Crystal record: Rb2PbCl4 (C2/m)

Rb2PbCl4 was derived from Rb2PbI4 (C2/m) by replacing I by Cl.

VASP relaxed the cell in r2SCAN, with PBE PAW potentials (Cl, Rb_sv, Pb_d), a 450 eV cutoff, Gaussian smearing of 0.02 eV. A copy was also relaxed with the hybrid HSE06 (VASP), PBEsol (VASP) and the machine-learned potential PET-OMat-S.

Computing times, on virtual CPUs of a shared Intel Xeon server
Method | k-points | One run
r2SCAN (VASP) | 6×6×6 | not given
r2SCAN (GPAW) | 6×6×6 | 11 min on 8 CPUs
PBEsol (VASP) | 6×6×6 | not given
mTASK (VASP) | 6×6×6 | not given
HSE06 (VASP) | 3×3×3 | not given
M05-2X (VASP) | 3×3×3 | not given
PET-OMat-S | n/a | under 1 s on 1 CPU
One run is the wall time to compute the 7-atom cell from scratch, at fixed geometry with those k-points, plus any analysis of its bands, orbitals and charges, which differs between methods. Semilocal runs correct the energies, forces and stresses of HSE06 (VASP) for a coarse k-mesh, and a single run's time leaves them out.

Spin-orbit coupling is left out of the properties listed below, though the crystal holds Pb. The HSE06 k-mesh is coarse, which can put its gap about 0.1 eV off.

data_Rb2PbCl4
_symmetry_space_group_name_H-M 'C2/m'
_symmetry_Int_Tables_number 12
_cell_length_a 13.075
_cell_length_b 4.361
_cell_length_c 8.847
_cell_angle_alpha 90
_cell_angle_beta 115.93
_cell_angle_gamma 90
loop_
_atom_site_label
_atom_site_fract_x
_atom_site_fract_y
_atom_site_fract_z
Rb1 0.3451 0 0.3279
Cl1 0.0644 0 0.354
Cl2 0.6618 0 0.0608
Pb1 0 0 0

Property | r2SCAN | HSE06 | PBEsol | PET-OMat-S
Band gap (eV) | 3.74 | 4.35 | 3.23 | n/a
Formation energy (eV/atom) | −1.864 | −1.699 | −1.643 | −1.782
Volume per atom (Å³) | 32.40 | 34.44 | 31.72 | 35.31
Bulk modulus (GPa) | n/a | n/a | n/a | 13
Harmonic-mean electron mass (m_e) | n/a | n/a | 0.759 | n/a
Harmonic-mean hole mass (m_e) | 2.07 | n/a | n/a | n/a

In r2SCAN the gap is indirect; the valence edge is mainly Cl p and Pb s; the conduction edge is mainly Pb p. M05-2X typically makes a semiconductor's gap 2.1 eV too wide. The hybrid M05-2X in the program VASP disagrees on the band gap, giving 6.75 eV.

At 0 K, PET-OMat-S finds no imaginary vibration in a supercell of 14 atoms.